Relaxed structures: AlGaN2

In AlGaN2, one N atom in 16 was replaced by Si, S or Ge. All runs used one cell of 32 atoms, in which the atoms and the lattice relaxed.

Si substituting for N in AlGaN2 (P-4m2), 1 in 16, spin-polarized, relaxed in PBE (VASP):
{"group": "Fmm2", "cell": {"a": 12.831, "b": 12.904, "c": 9.11}, "sites": [["Al", "8d", 0.1221, 0, 0.6244], ["Al", "8d", 0.144, 0, 0.0992], ["Al", "16e", 0.126, 0.2481, 0.1287], ["Ga", "8c", 0, 0.1222, 0.8743], ["Ga", "8c", 0, 0.1416, 0.394], ["Ga", "16e", 0.2465, 0.1271, 0.3711], ["N", "4a", 0, 0, 0.7442], ["N", "8b", 0.25, 0.25, 0.2445], ["N", "8c", 0, 0.244, 0.7453], ["N", "8d", 0.2469, 0, 0.7433], ["N", "16e", 0.1285, 0.1279, 0.9989], ["N", "16e", 0.1291, 0.1285, 0.5144], ["Si", "4a", 0, 0, 0.2533]]}

Ge substituting for N in AlGaN2 (P-4m2), 1 in 16, spin-polarized, relaxed in PBE (VASP):
{"group": "Fmm2", "cell": {"a": 12.841, "b": 12.916, "c": 9.117}, "sites": [["Al", "8d", 0.1219, 0, 0.6242], ["Al", "8d", 0.1446, 0, 0.0984], ["Al", "16e", 0.1262, 0.248, 0.1289], ["Ga", "8c", 0, 0.1219, 0.8743], ["Ga", "8c", 0, 0.1432, 0.3955], ["Ga", "16e", 0.2465, 0.1271, 0.3708], ["Ge", "4a", 0, 0, 0.2532], ["N", "4a", 0, 0, 0.744], ["N", "8b", 0.25, 0.25, 0.2446], ["N", "8c", 0, 0.2436, 0.7454], ["N", "8d", 0.2466, 0, 0.743], ["N", "16e", 0.1287, 0.1279, 0.9986], ["N", "16e", 0.1293, 0.1288, 0.5147]]}
